Relaxed structures: BN

A uniaxial stress strained BN along [11-20]. Positive strain is tensile. The atoms and the rest of the lattice relaxed, so that the only stress is the imposed one.

BN (P63/mmc), +0.8% uniaxial strain along [11-20], relaxed in rev-vdW-DF2 (VASP):
{"group": "Cmcm", "cell": {"a": 2.53, "b": 4.34, "c": 6.55}, "sites": [["B", "4c", 0, 0.0012, 0.75], ["N", "4c", 0, 0.3328, 0.25]]}

BN (P63/mmc), +1.6% uniaxial strain along [11-20], relaxed in rev-vdW-DF2 (VASP):
{"group": "Cmcm", "cell": {"a": 2.55, "b": 4.332, "c": 6.553}, "sites": [["B", "4c", 0, 0.0023, 0.75], ["N", "4c", 0, 0.3323, 0.25]]}
